Relaxed structures: Ga3Al4BN8

In Ga3Al4BN8, every Al atom was replaced by Sc, Y, In or Sb. Each began in the structure of Ga3Al4BN8, and the atoms and the lattice relaxed within its symmetry.

Ga3Al4BN8 (P3m1), unstable to distortion according to a learned potential, relaxed in r2SCAN (VASP):
{"group": "P3m1", "cell": {"a": 3.08, "c": 19.989}, "sites": [["Al", "1b", "1/3", "2/3", 0.9999], ["Al", "1c", "2/3", "1/3", 0.1252], ["Al", "1c", "2/3", "1/3", 0.3831], ["Al", "1c", "2/3", "1/3", 0.8745], ["B", "1b", "1/3", "2/3", 0.5043], ["Ga", "1b", "1/3", "2/3", 0.2549], ["Ga", "1b", "1/3", "2/3", 0.7462], ["Ga", "1c", "2/3", "1/3", 0.6141], ["N", "1b", "1/3", "2/3", 0.094], ["N", "1b", "1/3", "2/3", 0.3525], ["N", "1b", "1/3", "2/3", 0.5801], ["N", "1b", "1/3", "2/3", 0.8438], ["N", "1c", "2/3", "1/3", 0.2192], ["N", "1c", "2/3", "1/3", 0.4782], ["N", "1c", "2/3", "1/3", 0.7112], ["N", "1c", "2/3", "1/3", 0.9686]]}

Ga3Al4BN8 (P3m1), unstable to distortion according to a learned potential, relaxed in PBEsol (VASP):
{"group": "P3m1", "cell": {"a": 3.079, "c": 20.003}, "sites": [["Al", "1b", "1/3", "2/3", 0], ["Al", "1c", "2/3", "1/3", 0.1256], ["Al", "1c", "2/3", "1/3", 0.3833], ["Al", "1c", "2/3", "1/3", 0.8741], ["B", "1b", "1/3", "2/3", 0.5041], ["Ga", "1b", "1/3", "2/3", 0.2552], ["Ga", "1b", "1/3", "2/3", 0.7459], ["Ga", "1c", "2/3", "1/3", 0.614], ["N", "1b", "1/3", "2/3", 0.0942], ["N", "1b", "1/3", "2/3", 0.3524], ["N", "1b", "1/3", "2/3", 0.5801], ["N", "1b", "1/3", "2/3", 0.8431], ["N", "1c", "2/3", "1/3", 0.2198], ["N", "1c", "2/3", "1/3", 0.4786], ["N", "1c", "2/3", "1/3", 0.711], ["N", "1c", "2/3", "1/3", 0.9684]]}

Ga3Sc4BN8 (P3m1), unstable to distortion according to a learned potential, relaxed in PBEsol (VASP):
{"group": "P3m1", "cell": {"a": 3.271, "c": 20.989}, "sites": [["B", "1b", "1/3", "2/3", 0.5134], ["Ga", "1b", "1/3", "2/3", 0.2627], ["Ga", "1b", "1/3", "2/3", 0.7335], ["Ga", "1c", "2/3", "1/3", 0.6111], ["N", "1b", "1/3", "2/3", 0.0962], ["N", "1b", "1/3", "2/3", 0.3547], ["N", "1b", "1/3", "2/3", 0.5846], ["N", "1b", "1/3", "2/3", 0.8256], ["N", "1c", "2/3", "1/3", 0.2333], ["N", "1c", "2/3", "1/3", 0.4909], ["N", "1c", "2/3", "1/3", 0.7046], ["N", "1c", "2/3", "1/3", 0.9603], ["Sc", "1b", "1/3", "2/3", 0.9965], ["Sc", "1c", "2/3", "1/3", 0.1325], ["Sc", "1c", "2/3", "1/3", 0.3897], ["Sc", "1c", "2/3", "1/3", 0.8604]]}

Ga3Y4BN8 (P3m1), unstable to distortion according to a learned potential, relaxed in PBEsol (VASP):
{"group": "P3m1", "cell": {"a": 3.461, "c": 21.577}, "sites": [["B", "1b", "1/3", "2/3", 0.5206], ["Ga", "1b", "1/3", "2/3", 0.2708], ["Ga", "1b", "1/3", "2/3", 0.7217], ["Ga", "1c", "2/3", "1/3", 0.6058], ["N", "1b", "1/3", "2/3", 0.0986], ["N", "1b", "1/3", "2/3", 0.3594], ["N", "1b", "1/3", "2/3", 0.5872], ["N", "1b", "1/3", "2/3", 0.8107], ["N", "1c", "2/3", "1/3", 0.2453], ["N", "1c", "2/3", "1/3", 0.5031], ["N", "1c", "2/3", "1/3", 0.697], ["N", "1c", "2/3", "1/3", 0.9532], ["Y", "1b", "1/3", "2/3", 0.9932], ["Y", "1c", "2/3", "1/3", 0.1389], ["Y", "1c", "2/3", "1/3", 0.3968], ["Y", "1c", "2/3", "1/3", 0.8477]]}

Ga3In4BN8 (P3m1), unstable to distortion according to a learned potential, relaxed in PBEsol (VASP):
{"group": "P3m1", "cell": {"a": 3.297, "c": 21.657}, "sites": [["B", "1b", "1/3", "2/3", 0.5161], ["Ga", "1b", "1/3", "2/3", 0.2648], ["Ga", "1b", "1/3", "2/3", 0.7307], ["Ga", "1c", "2/3", "1/3", 0.6122], ["In", "1b", "1/3", "2/3", 0.9977], ["In", "1c", "2/3", "1/3", 0.1366], ["In", "1c", "2/3", "1/3", 0.3933], ["In", "1c", "2/3", "1/3", 0.8591], ["N", "1b", "1/3", "2/3", 0.0957], ["N", "1b", "1/3", "2/3", 0.3529], ["N", "1b", "1/3", "2/3", 0.5845], ["N", "1b", "1/3", "2/3", 0.8187], ["N", "1c", "2/3", "1/3", 0.2361], ["N", "1c", "2/3", "1/3", 0.493], ["N", "1c", "2/3", "1/3", 0.7015], ["N", "1c", "2/3", "1/3", 0.957]]}

Ga3Sb4BN8 (P3m1), unstable to distortion according to a learned potential, relaxed in PBEsol (VASP):
{"group": "P3m1", "cell": {"a": 3.157, "c": 26.666}, "sites": [["B", "1b", "1/3", "2/3", 0.5268], ["Ga", "1b", "1/3", "2/3", 0.2909], ["Ga", "1b", "1/3", "2/3", 0.7048], ["Ga", "1c", "2/3", "1/3", 0.6071], ["N", "1b", "1/3", "2/3", 0.1076], ["N", "1b", "1/3", "2/3", 0.372], ["N", "1b", "1/3", "2/3", 0.584], ["N", "1b", "1/3", "2/3", 0.7777], ["N", "1c", "2/3", "1/3", 0.2795], ["N", "1c", "2/3", "1/3", 0.5108], ["N", "1c", "2/3", "1/3", 0.6805], ["N", "1c", "2/3", "1/3", 0.9405], ["Sb", "1b", "1/3", "2/3", 0.9812], ["Sb", "1c", "2/3", "1/3", 0.1481], ["Sb", "1c", "2/3", "1/3", 0.4146], ["Sb", "1c", "2/3", "1/3", 0.8238]]}

Ga3Sb4BN8 (P3m1), held on the lattice of Ga3Al4BN8, relaxed in r2SCAN (VASP):
{"group": "P3m1", "cell": {"a": 3.08, "c": 19.988}, "sites": [["B", "1b", "1/3", "2/3", 0.5019], ["Ga", "1b", "1/3", "2/3", 0.2546], ["Ga", "1b", "1/3", "2/3", 0.7042], ["Ga", "1c", "2/3", "1/3", 0.5945], ["N", "1b", "1/3", "2/3", 0.1018], ["N", "1b", "1/3", "2/3", 0.4155], ["N", "1b", "1/3", "2/3", 0.5757], ["N", "1b", "1/3", "2/3", 0.795], ["N", "1c", "2/3", "1/3", 0.2932], ["N", "1c", "2/3", "1/3", 0.4899], ["N", "1c", "2/3", "1/3", 0.6868], ["N", "1c", "2/3", "1/3", 0.9445], ["Sb", "1b", "1/3", "2/3", 0.0017], ["Sb", "1c", "2/3", "1/3", 0.1568], ["Sb", "1c", "2/3", "1/3", 0.3884], ["Sb", "1c", "2/3", "1/3", 0.8456]]}

Ga3Sb4BN8 (P3m1), held on the lattice of Ga3Al4BN8, relaxed in PBEsol (VASP):
{"group": "P3m1", "cell": {"a": 3.079, "c": 20.002}, "sites": [["B", "1b", "1/3", "2/3", 0.5019], ["Ga", "1b", "1/3", "2/3", 0.2549], ["Ga", "1b", "1/3", "2/3", 0.7033], ["Ga", "1c", "2/3", "1/3", 0.5947], ["N", "1b", "1/3", "2/3", 0.1013], ["N", "1b", "1/3", "2/3", 0.4196], ["N", "1b", "1/3", "2/3", 0.5767], ["N", "1b", "1/3", "2/3", 0.7942], ["N", "1c", "2/3", "1/3", 0.2912], ["N", "1c", "2/3", "1/3", 0.4913], ["N", "1c", "2/3", "1/3", 0.6875], ["N", "1c", "2/3", "1/3", 0.9436], ["Sb", "1b", "1/3", "2/3", 0.001], ["Sb", "1c", "2/3", "1/3", 0.1564], ["Sb", "1c", "2/3", "1/3", 0.3877], ["Sb", "1c", "2/3", "1/3", 0.8447]]}
